Crystal record: CaScTaAu2 (I-4m2)

This crystal was derived from CaScTaIr2 (I-4m2) by replacing Ir by Au.

How was it computed?
r2SCAN: meta-GGA DFT (our DFT code), gave the structure
HSE06: hybrid DFT (our DFT code), relaxed for itself

Computing times, on virtual CPUs of a shared AMD EPYC server
Method | k-points | One run
r2SCAN (our DFT code) | 9×9×9 | 59 s on 1 CPU
rSCAN (VASP) | 9×9×9 | not given
OFR2 (VASP) | 9×9×9 | not given
HISS (our DFT code) | 9×9×9 | 69 s on 8 CPUs
HSE06 (our DFT code) | 9×9×9 | 61 s on 8 CPUs
One run is the wall time to compute the 5-atom cell from scratch, at fixed geometry with those k-points, plus any analysis of its bands, orbitals and charges, which differs between methods.

The plasma energy is the unscreened one, from the bands' slopes on the Fermi surface, which was sampled on a fine grid of its own, and not on the k-mesh. It is not the plasmon's energy, which is shifted by transitions between bands. Among metals that have been measured, Drude fits to optical data mostly come within 10% of such values for simple and noble metals. They are up to about 40% lower for transition metals and their compounds, and lower still for strongly correlated ones. The mean over directions is a root mean square. Spin-orbit coupling can matter with Au and Ta: in tests on metals with 5d elements, it lowered the plasma energy by 5% typically and 17% at most. The product ρλ of resistivity and mean free path follows from the Fermi surface alone, which was sampled on a fine grid of its own, and not on the k-mesh. It assumes one mean free path λ for all electrons, and gives neither ρ nor λ by itself. The smaller it is, the less resistivity a thin film's or wire's surfaces add. As a guide to real films it is rough: among metals that have been measured, fits to resistivity against thickness match it for some, and are larger for most, at times tenfold. The mean over directions is a harmonic one. Spin-orbit coupling can matter with Au and Ta: in tests on W and Pt, it raised ρλ by 10 to 25%. HSE06 tends to make a metal's bands too wide and its moments too large, so a GGA is often nearer to measurement.

Where are the atoms?
Tetragonal, I-4m2 (No. 119), with a = 4.444 Å, c = 11.614 Å
Ca 2a (0, 0, 0)
Sc 2d (1/2, 0, 1/4)
Ta 2c (0, 1/2, 1/4)
Au 4e (0, 0, 0.3845)

What does the calculation predict?
Formation energy (eV/atom): r2SCAN gives −0.208, HSE06 gives −0.116
Volume per atom (Å³): r2SCAN gives 22.94, HSE06 gives 23.12
Drude plasma energy (mean over directions), in eV: r2SCAN gives 1.68
Resistivity times mean free path, ρλ (mean over directions), in 10⁻¹⁶ Ω m²: r2SCAN gives 44.2

It has no band gap in r2SCAN. It has none in HISS or HSE06 either. Local-orbital optB88-vdW in the program SIESTA has no result, as it relaxes the crystal to another structure.

What is known of its stability?
At 0 K, r2SCAN finds no imaginary vibration in a supercell of 135 atoms.